Relaxed structures from a DFT study of Si on W's site in WS2 (P63/mmc)

They can include metastable forms and reference structures, such as a clean host or a free molecule. Learned potentials proposed many of the starting structures, and made any amorphous part.

A periodic cell (S36SiW17), relaxed in r2SCAN+rVV10:
54
Lattice="9.5115 0 0 4.7557 8.2372 0 0 0 12.4942" pbc="T T T"
S 4.744 0.912 1.537
S 7.968 6.422 1.513
S 11.076 6.402 1.522
S 1.56 0.906 1.629
S 7.937 0.917 1.632
S 9.497 3.635 1.632
S 3.184 3.677 1.552
S 6.357 3.671 1.558
S 4.768 6.437 1.566
W 6.261 1.839 3.116
Si 9.525 1.843 3.126
W 3.216 1.863 3.115
W 4.764 4.591 3.117
W 11.138 4.612 3.117
W 7.899 4.65 3.116
W 12.622 7.245 3.116
W 6.413 7.254 3.115
W 9.514 7.319 3.116
S 1.562 0.904 4.605
S 7.935 0.914 4.604
S 9.498 3.638 4.605
S 4.744 0.912 4.695
S 3.184 3.675 4.68
S 6.357 3.669 4.673
S 4.769 6.439 4.665
S 7.968 6.423 4.718
S 11.076 6.401 4.71
S 3.168 1.829 7.812
S 6.34 1.828 7.811
S 9.51 1.829 7.812
S 4.754 4.576 7.813
S 7.925 4.574 7.812
S 11.095 4.574 7.812
S 6.339 7.322 7.813
S 9.511 7.323 7.814
S 12.68 7.322 7.812
W 1.589 0.92 9.371
W 4.76 0.921 9.37
W 7.931 0.92 9.37
W 3.174 3.665 9.37
W 6.346 3.664 9.37
W 9.516 3.664 9.37
W 4.76 6.412 9.371
W 7.93 6.411 9.371
W 11.102 6.41 9.37
S 3.168 1.83 10.93
S 6.34 1.828 10.929
S 9.51 1.829 10.929
S 4.754 4.574 10.928
S 7.925 4.573 10.928
S 11.094 4.574 10.929
S 6.339 7.322 10.929
S 9.512 7.322 10.927
S 12.68 7.322 10.93

A periodic cell (S36SiW17, atomic moments summing to 1.7 μB), relaxed in r2SCAN+rVV10:
54
Lattice="9.5115 0 0 4.7557 8.2372 0 0 0 12.4942" pbc="T T T"
S 4.766 0.898 1.511
S 7.951 6.426 1.519
S 11.084 6.43 1.514
S 1.566 0.924 1.632
S 7.955 0.933 1.633
S 9.509 3.646 1.633
S 3.152 3.654 1.573
S 6.351 3.67 1.568
S 4.765 6.41 1.567
W 3.252 1.806 3.118
W 6.263 1.822 3.118
Si 9.527 1.847 3.122
W 4.747 4.569 3.118
W 7.891 4.651 3.119
W 11.117 4.661 3.119
W 6.383 7.255 3.119
W 9.516 7.327 3.119
W 12.64 7.258 3.119
S 1.567 0.923 4.606
S 7.955 0.932 4.605
S 9.509 3.646 4.607
S 4.766 0.897 4.726
S 3.152 3.654 4.664
S 6.351 3.669 4.669
S 4.765 6.409 4.671
S 7.951 6.425 4.718
S 11.085 6.43 4.723
S 3.168 1.829 7.81
S 6.341 1.829 7.809
S 9.51 1.83 7.81
S 4.753 4.575 7.811
S 7.925 4.574 7.81
S 11.095 4.574 7.81
S 6.339 7.322 7.811
S 9.511 7.322 7.813
S 12.681 7.322 7.809
W 1.589 0.92 9.368
W 4.76 0.921 9.369
W 7.932 0.92 9.368
W 3.174 3.664 9.368
W 6.346 3.664 9.368
W 9.516 3.664 9.368
W 4.76 6.411 9.368
W 7.93 6.411 9.368
W 11.103 6.41 9.368
S 3.168 1.829 10.928
S 6.341 1.829 10.927
S 9.51 1.829 10.927
S 4.754 4.574 10.926
S 7.925 4.574 10.926
S 11.094 4.574 10.927
S 6.339 7.322 10.927
S 9.511 7.321 10.925
S 12.681 7.322 10.927

A periodic cell (S36SiW17, charge -2), relaxed in r2SCAN+rVV10:
54
Lattice="9.5115 0 0 4.7557 8.2372 0 0 0 12.4942" pbc="T T T"
S 4.767 0.91 1.513
S 7.949 6.423 1.547
S 11.092 6.425 1.521
S 1.546 0.934 1.638
S 7.971 0.941 1.643
S 9.509 3.626 1.637
S 3.163 3.661 1.564
S 6.342 3.677 1.562
S 4.767 6.399 1.563
W 3.233 1.817 3.114
W 6.269 1.836 3.115
Si 9.515 1.843 3.119
W 4.747 4.57 3.115
W 7.903 4.62 3.114
W 11.113 4.635 3.115
W 6.365 7.277 3.115
W 9.521 7.332 3.115
W 12.654 7.259 3.116
S 1.549 0.931 4.591
S 7.969 0.938 4.591
S 9.508 3.623 4.594
S 4.766 0.909 4.717
S 3.163 3.66 4.666
S 6.343 3.677 4.667
S 4.768 6.398 4.668
S 7.948 6.423 4.683
S 11.093 6.425 4.71
S 3.168 1.829 7.809
S 6.342 1.828 7.809
S 9.51 1.831 7.809
S 4.754 4.574 7.81
S 7.926 4.574 7.811
S 11.094 4.574 7.81
S 6.339 7.321 7.81
S 9.511 7.322 7.812
S 12.681 7.323 7.809
W 1.589 0.919 9.371
W 4.761 0.921 9.372
W 7.932 0.92 9.372
W 3.174 3.664 9.372
W 6.345 3.663 9.372
W 9.515 3.665 9.373
W 4.759 6.411 9.372
W 7.93 6.411 9.372
W 11.102 6.411 9.372
S 3.167 1.828 10.934
S 6.342 1.828 10.935
S 9.511 1.829 10.934
S 4.754 4.575 10.934
S 7.925 4.574 10.933
S 11.095 4.575 10.934
S 6.339 7.323 10.934
S 9.512 7.322 10.932
S 12.681 7.324 10.935

A periodic cell (S36SiW17, charge -1, atomic moments summing to 0.8 μB), relaxed in r2SCAN+rVV10:
54
Lattice="9.5115 0 0 4.7557 8.2372 0 0 0 12.4942" pbc="T T T"
S 4.753 0.911 1.528
S 7.958 6.422 1.531
S 11.082 6.41 1.527
S 1.556 0.919 1.634
S 7.952 0.929 1.64
S 9.5 3.631 1.636
S 3.176 3.669 1.559
S 6.349 3.673 1.564
S 4.767 6.419 1.569
W 3.223 1.843 3.117
W 6.266 1.835 3.118
Si 9.536 1.852 3.123
W 4.756 4.58 3.118
W 7.9 4.637 3.118
W 11.128 4.617 3.118
W 6.393 7.268 3.118
W 9.514 7.323 3.118
W 12.635 7.256 3.117
S 1.558 0.917 4.602
S 7.952 0.928 4.597
S 9.501 3.631 4.603
S 4.753 0.91 4.707
S 3.176 3.669 4.676
S 6.349 3.673 4.671
S 4.767 6.419 4.666
S 7.958 6.423 4.705
S 11.083 6.41 4.708
S 3.168 1.829 7.809
S 6.341 1.828 7.808
S 9.51 1.83 7.809
S 4.754 4.575 7.81
S 7.926 4.574 7.81
S 11.094 4.574 7.809
S 6.339 7.321 7.81
S 9.511 7.322 7.811
S 12.68 7.322 7.809
W 1.589 0.919 9.369
W 4.76 0.921 9.37
W 7.931 0.92 9.369
W 3.174 3.664 9.369
W 6.345 3.664 9.369
W 9.515 3.664 9.37
W 4.759 6.411 9.369
W 7.93 6.411 9.369
W 11.102 6.41 9.369
S 3.167 1.829 10.93
S 6.341 1.828 10.93
S 9.51 1.829 10.929
S 4.754 4.575 10.928
S 7.925 4.574 10.928
S 11.094 4.574 10.929
S 6.339 7.322 10.929
S 9.511 7.321 10.927
S 12.68 7.323 10.93

A periodic cell (S36SiW17, charge +1, atomic moments summing to 0.9 μB), relaxed in r2SCAN+rVV10:
54
Lattice="9.5115 0 0 4.7557 8.2372 0 0 0 12.4942" pbc="T T T"
S 1.742 0.806 1.379
S 4.847 0.919 1.507
S 3.146 3.692 1.521
S 8.014 6.302 1.506
S 4.725 6.44 1.523
S 11.081 6.42 1.52
S 6.337 3.67 1.559
S 8.05 0.94 1.752
S 9.564 3.498 1.753
W 6.431 7.298 2.946
W 3.215 1.823 2.993
W 4.726 4.604 3.093
W 11.114 4.66 3.137
W 9.513 7.328 3.092
W 12.598 7.262 3.145
W 6.285 1.881 3.162
W 7.863 4.571 3.162
Si 9.103 2.049 3.454
S 1.429 1.004 4.371
S 3.153 3.638 4.624
S 4.792 6.476 4.6
S 7.885 6.471 4.649
S 4.684 0.929 4.663
S 6.269 3.716 4.716
S 11.044 6.436 4.728
S 7.814 0.868 4.795
S 9.5 3.775 4.783
S 3.173 1.827 7.817
S 6.341 1.83 7.819
S 9.517 1.825 7.815
S 4.756 4.576 7.819
S 7.926 4.576 7.818
S 11.104 4.573 7.817
S 6.344 7.32 7.818
S 9.514 7.322 7.819
S 12.687 7.318 7.819
W 1.595 0.917 9.378
W 4.763 0.918 9.379
W 7.936 0.92 9.373
W 3.178 3.664 9.377
W 6.349 3.665 9.376
W 9.519 3.662 9.37
W 4.763 6.411 9.378
W 7.934 6.41 9.377
W 11.106 6.409 9.375
S 3.173 1.827 10.933
S 6.348 1.829 10.933
S 9.513 1.83 10.932
S 4.758 4.576 10.933
S 7.931 4.57 10.931
S 11.096 4.574 10.932
S 6.346 7.32 10.933
S 9.516 7.318 10.932
S 12.681 7.324 10.933

A periodic cell (S36SiW17, charge +1, atomic moments summing to 0.9 μB), relaxed in r2SCAN+rVV10:
54
Lattice="9.5115 0 0 4.7557 8.2372 0 0 0 12.4942" pbc="T T T"
S 4.779 0.914 1.505
S 7.942 0.922 1.549
S 4.794 6.396 1.53
S 7.981 6.432 1.522
S 11.114 6.415 1.534
S 1.618 0.917 1.552
S 3.189 3.689 1.572
S 6.423 3.687 1.587
S 9.526 3.646 1.679
Si 9.542 1.728 2.954
W 3.268 1.846 3.098
W 6.282 1.83 3.094
W 4.794 4.585 3.119
W 6.377 7.276 3.091
W 12.708 7.271 3.092
W 9.538 7.351 3.115
W 7.949 4.714 3.175
W 11.151 4.655 3.154
S 1.539 0.99 4.538
S 8.011 0.991 4.537
S 4.78 0.928 4.699
S 3.202 3.675 4.679
S 6.4 3.668 4.674
S 9.522 3.763 4.684
S 4.791 6.429 4.673
S 7.955 6.508 4.724
S 11.137 6.47 4.702
S 3.169 1.824 7.796
S 6.342 1.823 7.796
S 9.511 1.826 7.797
S 4.756 4.571 7.798
S 7.926 4.572 7.796
S 11.096 4.571 7.795
S 6.339 7.32 7.799
S 9.512 7.321 7.798
S 12.684 7.319 7.797
W 1.588 0.917 9.357
W 4.76 0.918 9.354
W 7.932 0.917 9.355
W 3.175 3.66 9.353
W 6.346 3.66 9.353
W 9.516 3.662 9.352
W 4.761 6.407 9.355
W 7.932 6.407 9.353
W 11.102 6.406 9.352
S 3.171 1.829 10.913
S 6.34 1.827 10.912
S 9.51 1.829 10.913
S 4.755 4.569 10.911
S 7.927 4.572 10.91
S 11.095 4.572 10.911
S 6.341 7.318 10.912
S 9.513 7.318 10.909
S 12.681 7.317 10.912

A periodic cell (S36SiW17, atomic moments summing to 1.7 μB), relaxed in r2SCAN+rVV10:
54
Lattice="9.5115 0 0 4.7557 8.2372 0 0 0 12.4942" pbc="T T T"
S 7.839 0.86 1.463
S 6.275 3.681 1.536
S 9.493 3.755 1.47
S 11.057 6.418 1.528
S 4.69 0.905 1.579
S 3.141 3.603 1.629
S 4.787 6.411 1.623
S 7.883 6.452 1.591
S 1.412 0.986 1.873
Si 9.1 2.053 2.824
W 6.29 1.849 3.091
W 7.867 4.567 3.089
W 11.098 4.635 3.111
W 9.508 7.31 3.149
W 12.63 7.251 3.1
W 4.727 4.557 3.151
W 3.209 1.776 3.258
W 6.386 7.272 3.259
S 8.078 0.928 4.5
S 9.543 3.515 4.514
S 4.851 0.888 4.745
S 6.339 3.646 4.687
S 3.134 3.663 4.721
S 7.986 6.311 4.73
S 4.722 6.389 4.718
S 11.089 6.408 4.712
S 1.732 0.801 4.857
S 3.169 1.832 7.814
S 6.341 1.831 7.815
S 9.507 1.833 7.815
S 4.75 4.578 7.813
S 7.925 4.574 7.815
S 11.09 4.577 7.813
S 6.337 7.321 7.815
S 9.507 7.324 7.815
S 12.677 7.327 7.813
W 1.587 0.921 9.37
W 4.756 0.922 9.374
W 7.928 0.923 9.377
W 3.17 3.666 9.372
W 6.34 3.667 9.372
W 9.512 3.666 9.377
W 4.756 6.413 9.373
W 7.926 6.413 9.373
W 11.097 6.413 9.373
S 3.164 1.831 10.935
S 6.335 1.835 10.933
S 9.511 1.831 10.934
S 4.749 4.579 10.932
S 7.918 4.579 10.932
S 11.095 4.579 10.932
S 6.336 7.326 10.934
S 9.507 7.324 10.932
S 12.678 7.322 10.932

A periodic cell (S36SiW17, charge -1, atomic moments summing to 0.8 μB), relaxed in r2SCAN+rVV10:
54
Lattice="9.5115 0 0 4.7557 8.2372 0 0 0 12.4942" pbc="T T T"
S 7.897 6.497 1.449
S 1.567 0.956 1.455
S 4.743 0.985 1.515
S 6.277 3.702 1.546
S 3.137 3.751 1.489
S 9.445 3.792 1.452
S 4.667 6.501 1.546
S 11.06 6.524 1.519
S 8.015 1.077 1.807
Si 9.792 2.104 2.853
W 3.148 1.92 3.041
W 7.818 4.725 3.043
W 11.071 4.67 3.04
W 6.33 7.314 3.041
W 4.696 4.651 3.085
W 9.433 7.384 3.083
W 6.216 1.893 3.176
W 12.577 7.349 3.177
S 1.404 0.991 4.465
S 9.398 3.624 4.467
S 3.099 3.727 4.628
S 4.712 6.476 4.648
S 4.619 0.97 4.679
S 6.285 3.755 4.652
S 10.982 6.417 4.675
S 7.87 6.481 4.667
S 7.735 0.909 4.77
S 3.163 1.833 7.773
S 6.335 1.836 7.775
S 9.508 1.833 7.771
S 4.752 4.578 7.774
S 7.925 4.577 7.772
S 11.091 4.576 7.772
S 6.336 7.327 7.773
S 9.509 7.327 7.774
S 12.679 7.323 7.772
W 1.583 0.922 9.337
W 4.756 0.923 9.335
W 7.925 0.921 9.331
W 3.169 3.667 9.335
W 6.34 3.666 9.337
W 9.51 3.665 9.336
W 4.754 6.412 9.335
W 7.925 6.413 9.334
W 11.098 6.412 9.334
S 3.168 1.835 10.896
S 6.342 1.831 10.901
S 9.504 1.832 10.896
S 4.753 4.579 10.899
S 7.92 4.579 10.894
S 11.093 4.58 10.896
S 6.335 7.324 10.895
S 9.51 7.326 10.893
S 12.678 7.327 10.898

A periodic cell (S36SiW17, charge -2), relaxed in r2SCAN+rVV10:
54
Lattice="9.5115 0 0 4.7557 8.2372 0 0 0 12.4942" pbc="T T T"
S 4.757 0.928 1.518
S 7.922 0.908 1.506
S 6.356 3.701 1.527
S 9.552 3.741 1.508
S 11.113 6.449 1.484
S 3.199 3.647 1.568
S 4.831 6.422 1.563
S 7.943 6.467 1.557
S 1.47 1.019 1.806
Si 9.248 2.011 2.933
W 6.309 1.852 3.072
W 4.776 4.585 3.106
W 7.942 4.62 3.074
W 11.149 4.661 3.078
W 9.555 7.343 3.105
W 12.682 7.263 3.074
W 3.255 1.823 3.169
W 6.393 7.3 3.178
S 8.051 0.941 4.509
S 9.584 3.582 4.514
S 6.385 3.683 4.644
S 1.691 0.878 4.745
S 4.841 0.919 4.708
S 3.187 3.689 4.662
S 4.777 6.405 4.67
S 8.009 6.39 4.677
S 11.131 6.44 4.685
S 3.168 1.832 7.774
S 6.34 1.833 7.781
S 9.508 1.834 7.779
S 4.753 4.578 7.779
S 7.924 4.576 7.781
S 11.092 4.579 7.78
S 6.338 7.324 7.775
S 9.51 7.326 7.781
S 12.679 7.327 7.78
W 1.589 0.922 9.335
W 4.757 0.924 9.341
W 7.93 0.924 9.343
W 3.173 3.666 9.342
W 6.342 3.668 9.342
W 9.514 3.668 9.344
W 4.759 6.414 9.341
W 7.928 6.415 9.34
W 11.1 6.415 9.343
S 3.164 1.83 10.903
S 6.338 1.832 10.905
S 9.512 1.831 10.903
S 4.751 4.579 10.904
S 7.922 4.58 10.902
S 11.095 4.578 10.903
S 6.338 7.327 10.901
S 9.508 7.325 10.901
S 12.681 7.326 10.903

A periodic cell (S36SiW17, atomic moments summing to 1.7 μB), relaxed in r2SCAN+rVV10:
54
Lattice="9.5115 0 0 4.7557 8.2372 0 0 0 12.4942" pbc="T T T"
S 1.726 0.828 1.4
S 4.849 0.912 1.502
S 3.136 3.687 1.526
S 7.988 6.336 1.517
S 4.723 6.411 1.53
S 11.092 6.43 1.535
S 6.341 3.67 1.564
S 8.074 0.95 1.745
S 9.545 3.538 1.731
W 3.211 1.803 2.994
W 6.385 7.291 2.988
W 4.724 4.58 3.097
W 11.101 4.654 3.134
W 9.51 7.331 3.096
W 12.635 7.27 3.144
W 6.288 1.869 3.155
W 7.873 4.591 3.157
Si 9.114 2.07 3.423
S 1.418 1.003 4.374
S 3.146 3.625 4.619
S 4.794 6.432 4.624
S 4.692 0.924 4.668
S 6.28 3.704 4.707
S 11.059 6.441 4.716
S 7.887 6.475 4.652
S 7.838 0.876 4.777
S 9.5 3.784 4.774
S 3.172 1.826 7.818
S 6.341 1.829 7.816
S 9.517 1.826 7.816
S 4.755 4.574 7.817
S 7.926 4.575 7.817
S 11.102 4.573 7.816
S 6.343 7.321 7.819
S 9.512 7.321 7.818
S 12.687 7.318 7.817
W 1.595 0.917 9.379
W 4.764 0.919 9.377
W 7.936 0.919 9.372
W 3.179 3.663 9.376
W 6.349 3.664 9.375
W 9.52 3.663 9.371
W 4.764 6.41 9.377
W 7.934 6.409 9.376
W 11.105 6.409 9.374
S 3.173 1.827 10.936
S 6.347 1.828 10.932
S 9.513 1.829 10.931
S 4.757 4.573 10.933
S 7.93 4.57 10.931
S 11.096 4.574 10.931
S 6.344 7.319 10.936
S 9.516 7.318 10.932
S 12.683 7.322 10.932

A periodic cell (S36SiW17, charge -1, atomic moments summing to 0.8 μB), relaxed in r2SCAN+rVV10:
54
Lattice="9.5115 0 0 4.7557 8.2372 0 0 0 12.4942" pbc="T T T"
S 1.707 0.834 1.415
S 4.814 0.913 1.512
S 3.149 3.694 1.541
S 7.995 6.344 1.525
S 4.729 6.419 1.537
S 11.082 6.422 1.519
S 6.341 3.677 1.568
S 8.018 0.933 1.724
S 9.557 3.533 1.731
W 3.213 1.832 3.024
W 6.387 7.298 2.995
W 4.732 4.591 3.105
W 11.117 4.656 3.14
W 12.612 7.25 3.143
W 9.518 7.326 3.104
W 6.273 1.858 3.151
W 7.889 4.596 3.153
Si 9.117 2.045 3.369
S 1.419 1.016 4.368
S 3.164 3.639 4.641
S 4.797 6.448 4.627
S 4.701 0.921 4.678
S 6.297 3.701 4.7
S 9.511 3.755 4.746
S 11.059 6.434 4.74
S 7.896 6.467 4.654
S 7.835 0.871 4.755
S 3.17 1.827 7.815
S 6.342 1.829 7.814
S 9.518 1.827 7.814
S 4.757 4.575 7.815
S 7.927 4.576 7.815
S 11.1 4.573 7.814
S 6.343 7.322 7.817
S 9.512 7.323 7.816
S 12.686 7.32 7.814
W 1.594 0.917 9.379
W 4.763 0.921 9.375
W 7.936 0.919 9.371
W 3.178 3.663 9.374
W 6.349 3.664 9.374
W 9.519 3.663 9.372
W 4.765 6.41 9.375
W 7.933 6.41 9.376
W 11.105 6.41 9.373
S 3.173 1.829 10.938
S 6.347 1.828 10.933
S 9.513 1.828 10.934
S 4.759 4.574 10.934
S 7.93 4.57 10.932
S 11.097 4.574 10.931
S 6.344 7.319 10.939
S 9.515 7.321 10.933
S 12.684 7.322 10.932

A periodic cell (S76SiW37, charge +1, atomic moments summing to 0.8 μB), relaxed in r2SCAN+rVV10:
114
Lattice="-11.0967 -8.2372 0 -12.6819 5.4914 0 -6.341 0 -12.4942" pbc="T T T"
S -15.712 -7.404 -11.119
S -23.761 -4.582 -10.958
S -14.301 -4.537 -10.971
S -25.295 -1.843 -11.02
S -23.793 0.928 -10.964
S -20.627 0.92 -10.961
S -17.456 0.912 -10.956
S -14.268 0.912 -10.953
S -15.801 3.602 -11.021
S -19.073 3.674 -10.983
S -20.617 -4.568 -10.913
S -22.193 -1.823 -10.949
S -19.035 -1.848 -10.927
S -15.879 -1.81 -10.941
S -12.697 -1.809 -10.947
S -9.548 -1.82 -10.949
S -11.085 0.936 -10.931
S -7.817 0.954 -10.754
S -17.41 -4.704 -10.745
W -14.223 -6.434 -9.523
W -17.39 4.555 -9.536
W -25.368 -3.659 -9.435
W -12.704 -3.655 -9.405
W -22.21 -3.645 -9.375
W -7.996 -0.96 -9.361
W -23.79 -0.903 -9.409
W -20.623 -0.897 -9.385
W -17.458 -0.905 -9.375
W -14.282 -0.902 -9.384
W -11.118 -0.9 -9.376
W -22.214 1.832 -9.397
W -19.039 1.848 -9.412
W -15.862 1.831 -9.406
W -12.695 1.837 -9.386
W -19.089 -3.63 -9.319
W -15.846 -3.582 -9.349
W -9.57 1.871 -9.322
Si -17.865 -6.164 -9.057
S -16.025 -7.223 -8.138
S -14.28 -4.617 -7.879
S -25.409 -1.83 -7.878
S -18.998 3.698 -7.89
S -15.881 3.702 -7.882
S -11.121 -4.574 -7.843
S -20.675 -4.539 -7.764
S -9.567 -1.857 -7.808
S -22.219 -1.803 -7.83
S -19.055 -1.785 -7.796
S -15.863 -1.774 -7.798
S -12.705 -1.833 -7.825
S -20.618 0.937 -7.835
S -17.46 0.945 -7.84
S -14.288 0.935 -7.831
S -11.152 0.921 -7.795
S -12.72 3.678 -7.836
S -17.449 -4.467 -7.705
S -8.03 0.862 -7.711
S -17.433 -6.41 -4.683
S -14.267 -6.409 -4.687
S -11.093 -6.409 -4.69
S -22.191 -3.662 -4.686
S -19.022 -3.663 -4.684
S -15.846 -3.664 -4.684
S -12.68 -3.664 -4.687
S -9.509 -3.663 -4.687
S -20.605 -0.917 -4.688
S -17.433 -0.917 -4.688
S -14.263 -0.917 -4.686
S -11.094 -0.917 -4.683
S -7.923 -0.919 -4.684
S -4.753 -0.913 -4.687
S -19.02 1.832 -4.688
S -15.849 1.831 -4.689
S -12.679 1.829 -4.685
S -9.51 1.829 -4.682
S -14.265 4.575 -4.689
W -12.679 -7.323 -3.13
W -20.607 -4.577 -3.125
W -17.435 -4.578 -3.125
W -14.264 -4.58 -3.124
W -11.095 -4.58 -3.129
W -7.924 -4.578 -3.129
W -22.19 -1.832 -3.127
W -19.02 -1.831 -3.128
W -15.849 -1.833 -3.127
W -12.68 -1.834 -3.125
W -9.509 -1.834 -3.125
W -6.337 -1.832 -3.125
W -17.434 0.915 -3.13
W -14.265 0.914 -3.127
W -11.096 0.913 -3.124
W -7.924 0.912 -3.125
W -4.752 0.913 -3.122
W -15.851 3.661 -3.128
W -12.681 3.661 -3.126
S -14.26 -6.41 -1.564
S -11.095 -6.409 -1.569
S -22.191 -3.662 -1.567
S -19.021 -3.662 -1.569
S -15.849 -3.663 -1.567
S -12.677 -3.666 -1.565
S -9.512 -3.666 -1.568
S -6.338 -3.665 -1.57
S -20.604 -0.917 -1.57
S -17.434 -0.916 -1.571
S -14.266 -0.918 -1.568
S -11.096 -0.92 -1.565
S -7.924 -0.919 -1.566
S -4.751 -0.917 -1.566
S -15.85 1.83 -1.569
S -12.682 1.83 -1.568
S -9.51 1.827 -1.567
S -6.339 1.829 -1.566
S -14.267 4.577 -1.568

A periodic cell (S76SiW37, atomic moments summing to 1.7 μB), relaxed in r2SCAN+rVV10:
114
Lattice="-11.0967 -8.2372 0 -12.6819 5.4914 0 -6.341 0 -12.4942" pbc="T T T"
S -25.338 -1.85 -10.953
S -15.852 -1.796 -10.954
S -15.881 -7.302 -10.855
S -23.776 -4.582 -10.931
S -20.61 -4.575 -10.933
S -17.426 -4.599 -10.859
S -14.275 -4.583 -10.921
S -22.189 -1.831 -10.933
S -19.022 -1.811 -10.946
S -12.688 -1.834 -10.933
S -9.532 -1.846 -10.943
S -23.784 0.909 -10.935
S -20.616 0.914 -10.936
S -17.439 0.922 -10.931
S -14.266 0.917 -10.935
S -11.111 0.905 -10.944
S -7.893 0.924 -10.861
S -19.025 3.651 -10.933
S -15.839 3.651 -10.949
Si -17.442 -6.406 -9.37
W -14.184 -6.43 -9.372
W -25.365 -3.665 -9.372
W -22.19 -3.665 -9.372
W -12.685 -3.665 -9.373
W -19.065 -3.607 -9.372
W -15.831 -3.578 -9.372
W -7.954 -0.969 -9.373
W -23.776 -0.923 -9.373
W -20.604 -0.91 -9.373
W -17.434 -0.91 -9.373
W -14.272 -0.911 -9.373
W -11.103 -0.919 -9.373
W -22.204 1.824 -9.373
W -19.032 1.829 -9.373
W -15.845 1.836 -9.373
W -12.683 1.823 -9.373
W -9.565 1.831 -9.372
W -17.417 4.504 -9.372
S -15.881 -7.303 -7.889
S -17.426 -4.598 -7.885
S -7.894 0.924 -7.883
S -20.61 -4.575 -7.812
S -14.274 -4.583 -7.824
S -11.102 -4.583 -7.81
S -25.337 -1.85 -7.792
S -22.188 -1.831 -7.812
S -19.022 -1.81 -7.799
S -15.853 -1.796 -7.791
S -12.688 -1.834 -7.812
S -9.532 -1.846 -7.802
S -20.616 0.914 -7.809
S -17.439 0.922 -7.814
S -14.266 0.917 -7.81
S -11.111 0.904 -7.801
S -19.025 3.651 -7.812
S -15.839 3.651 -7.795
S -12.68 3.655 -7.814
S -17.436 -6.406 -4.685
S -14.267 -6.407 -4.686
S -11.096 -6.406 -4.686
S -22.193 -3.66 -4.685
S -19.021 -3.661 -4.687
S -15.852 -3.661 -4.686
S -12.682 -3.661 -4.685
S -9.51 -3.661 -4.685
S -20.608 -0.915 -4.685
S -17.437 -0.915 -4.685
S -14.266 -0.915 -4.685
S -11.095 -0.914 -4.685
S -7.925 -0.913 -4.686
S -4.755 -0.913 -4.686
S -19.023 1.831 -4.685
S -15.852 1.832 -4.685
S -12.681 1.832 -4.685
S -9.509 1.831 -4.687
S -14.266 4.577 -4.684
W -12.681 -7.321 -3.124
W -20.607 -4.575 -3.125
W -17.437 -4.576 -3.124
W -14.266 -4.576 -3.124
W -11.096 -4.576 -3.124
W -7.926 -4.576 -3.123
W -22.193 -1.83 -3.124
W -19.023 -1.83 -3.124
W -15.852 -1.83 -3.125
W -12.681 -1.83 -3.125
W -9.51 -1.83 -3.124
W -6.34 -1.829 -3.124
W -17.437 0.916 -3.124
W -14.266 0.916 -3.124
W -11.095 0.916 -3.125
W -7.925 0.916 -3.124
W -4.754 0.916 -3.124
W -15.852 3.662 -3.124
W -12.681 3.662 -3.123
S -14.265 -6.406 -1.562
S -11.096 -6.406 -1.564
S -22.192 -3.659 -1.562
S -19.023 -3.66 -1.564
S -15.851 -3.661 -1.564
S -12.68 -3.661 -1.563
S -9.512 -3.661 -1.562
S -6.341 -3.66 -1.563
S -20.608 -0.916 -1.562
S -17.437 -0.915 -1.564
S -14.267 -0.915 -1.564
S -11.096 -0.915 -1.564
S -7.925 -0.915 -1.564
S -4.755 -0.914 -1.563
S -15.851 1.831 -1.564
S -12.681 1.831 -1.563
S -9.511 1.832 -1.564
S -6.34 1.831 -1.563
S -14.266 4.579 -1.562
